Orthorhombic HfIrCu from first principles

HfIrCu was derived from ZrIrCu (Cmcm) by replacing Zr by Hf.

Method
The geometry is from r2SCAN (500 eV cutoff) under symmetry constraints. Values from the hybrid HSE06, PBEsol and the hybrid HSEsol+SOC follow a separate relaxation.

Computing times, on virtual CPUs of a shared AMD EPYC server
Method | k-points | One run
r2SCAN | 9×9×7 | 61 s on 1 CPU
PBEsol | 9×9×7 | 45 s on 1 CPU
r2SCAN+D3(BJ)-ATM | 9×9×7 | 34 s on 1 CPU
HSE06 | 7×7×6 | 56 s on 4 CPUs
HSEsol+SOC | 7×7×6 | 95 s on 16 CPUs
One run is the wall time to compute the 6-atom cell from scratch, at fixed geometry with those k-points, plus any analysis of its bands, orbitals and charges, which differs between methods.

HSE06 tends to make a metal's bands too wide and its moments too large, so a GGA is often nearer to measurement. HSEsol+SOC tends to make a metal's bands too wide and its moments too large, so a GGA is often nearer to measurement. HSEsol is HSE06's screened hybrid on PBEsol in place of PBE. The density of states is a broadened average over interpolated bands, and can be 20% or more from the value at the Fermi level itself.

Structure
The crystal is orthorhombic, Cmcm (No. 63), with a = 4.193 Å, b = 9.087 Å, c = 5.058 Å. Its sites are Cu 4a (0, 0, 0); Hf 4c (0, 0.712, 1/4); Ir 4c (0, 0.401, 1/4).

Properties
Property | r2SCAN | HSE06 | PBEsol | HSEsol+SOC
Formation energy (eV/atom) | −0.673 | −0.691 | −0.598 | n/a
Volume per atom (Å³) | 16.06 | 16.19 | 15.80 | 15.75
Bulk modulus (GPa) | n/a | 188 | 201 | n/a
Density of states at E_F (states/eV per atom) | 0.56 | 0.46 | 0.57 | 0.45
Shear modulus (GPa) | n/a | 63 | 73 | n/a
Debye temperature from elasticity (K) | n/a | 273 | 292 | n/a
Highest phonon at Γ (cm⁻¹) | 232 | 232 | 240 | n/a

It has no band gap in r2SCAN. It has none in HSE06 or HSEsol+SOC either.

Stability
At 0 K, r2SCAN finds no imaginary vibration at the zone centre.